Orthorhombic CuAgCdSiSe2Te2 from first principles

CuAgCdSiSe2Te2 was built from Cu2ZnSiSe2Te2 (Fmm2) by replacing 50% of the Cu by Ag in an ordered pattern, then replacing Zn by Cd, then rearranging the Ag and Cu atoms into a pattern of space group Aem2.

The geometry is from HSE06 (VASP, 500 eV cutoff) under symmetry constraints. Values from r2SCAN (VASP) follow a separate relaxation.

Computing times, on virtual CPUs of a shared Intel Xeon server
Method | k-points | One run
HSE06 (VASP) | 2×2×2 | 8.7 min on 12 CPUs
r2SCAN (VASP) | 4×4×3 | 3.6 min on 12 CPUs
r2SCAN+D3(BJ) (VASP) | 4×4×3 | 6.2 min on 6 CPUs
HLE17 (VASP) | 4×4×3 | 9.6 min on 4 CPUs
B1WC (VASP) | 2×2×2 | 2.9 min on 16 CPUs
One run is the wall time to compute the 16-atom cell from scratch, at fixed geometry with those k-points, plus any analysis of its bands, orbitals and charges, which differs between methods. Semilocal runs correct the energies, forces and stresses of HSE06 (VASP) for a coarse k-mesh, and a single run's time leaves them out.

Spin-orbit coupling is left out of the properties listed below, though the crystal holds Te. The HSE06 k-mesh is coarse, which can put its gap about 0.05 eV off.

The crystal is orthorhombic (Aem2). Its primitive cell in extended XYZ format, in Å:
16
Lattice="0.0302 -4.3054 -5.9109 0.0302 -4.3054 5.9109 -8.5012 -0.0597 0" pbc="T T T"
Si -4.154 -4.335 3.2
Si -0.037 -4.306 -2.711
Ag -6.361 -2.197 0.072
Ag -6.331 -6.503 0.072
Cu -2.08 -6.473 -0.04
Cu -2.11 -2.168 -0.04
Cd -4.182 -4.335 -2.74
Cd -0.008 -4.306 3.171
Se -6.067 -4.348 4.456
Se -1.845 -4.319 -1.247
Se -2.345 -4.322 4.664
Se -6.625 -4.352 -1.454
Te -4.108 -2.377 1.623
Te -0.079 -6.655 1.623
Te -4.081 -6.291 1.623
Te -0.112 -1.958 1.623

Property | Method and value
Band gap (eV) | HSE06 gives 1.07, r2SCAN gives 0.50
Formation energy (eV/atom) | HSE06 gives −0.376, r2SCAN gives −0.317
Volume per atom (Å³) | HSE06 gives 27.04, r2SCAN gives 26.80

In HSE06 the gap is direct in this ordered cell. Local-orbital PBEsol in the program GPAW disagrees on the band gap, giving 0.07 eV. WC in the program GPAW disagrees on the band gap, giving 0.08 eV.

At 0 K, the machine-learned potential PET-OMat-S+D3(BJ) finds no imaginary vibration at the zone centre. In HSE06 another ordering, of space group C2, lies 5 meV/atom lower.